Eu5Au2Sb (I4/mcm)

The starting structure is that of Tb5Au2Sb (I4/mcm), with Tb replaced by Eu.

VASP relaxed the atoms and the lattice in PBE+U, with PBE PAW potentials (Sb, Eu, Au), a 520 eV cutoff, Gaussian smearing of 0.1 eV, U = 6 eV on Eu f and 4×4×4 k-points along the computed cell's own vectors. The spins are collinear and spin–orbit coupling is left out, so no moment has an orbital part. An atom's moment is the part within a sphere round it, so the atoms' moments needn't add up to the cell's. In a test, a search of spin orders like the one below ended with antiparallel spins for three in four known antiferromagnets, and with parallel ones for seven in eight ferromagnets.

Computing times, on virtual CPUs of a shared Intel Xeon server
Method | k-points | Work | Runs | Total CPU time
PBE+U (VASP) | 4×4×4 | 1 cell of 16 atoms, relaxed | 5 | 78 h
A total includes any relaxation, mostly from another method's geometry, and further runs for band edges, spin states, other properties or references, whose cells and meshes can differ.

The PBE+U formation energy is against the pure elements, each relaxed by the same method, and has no fitted corrections. In a test on known compounds, such values lay typically 0.05 eV per atom from measured enthalpies, and over 0.18 in one case of ten. It doesn't show whether the crystal is stable against other compounds.

The crystal is tetragonal, I4/mcm (No. 140), with a = 8.386 Å, c = 14.890 Å. These and the sites are of the conventional cell, and the computed one has 16 atoms.

Element | Site | Position | Spin moment in PBE+U (μB)
Sb | 4a | 0, 0, 1/4 | −0.04
Eu | 4c | 0, 0, 0 | 6.77
Eu | 16l | 0.3356, 0.1644, 0.1426 | 6.81
Au | 8h | 0.1296, 0.3704, 0 | −0.01

Net spin moment of the 16-atom cell: PBE+U gives 73.71 μB
Formation energy: PBE+U gives −0.754 eV/atom
Volume: PBE+U gives 32.72 Å³ per atom

In PBE+U the state given has parallel spins, and no gap or one of under 0.1 eV. Its spins started with sizes of 7 μB on Eu. The crystal was first relaxed from a start with parallel spins, and two other patterns of signs were then tried at that geometry. The first state is the one given. The nearest other had antiparallel spins that don't cancel, with a net moment of 59.03 μB for this cell, and lay 10 meV per atom of Eu above it. So small a difference leaves the true order open. The relaxation kept the symmetry of the atoms and their starting spins. Any distortions of under 0.02 Å were then averaged out.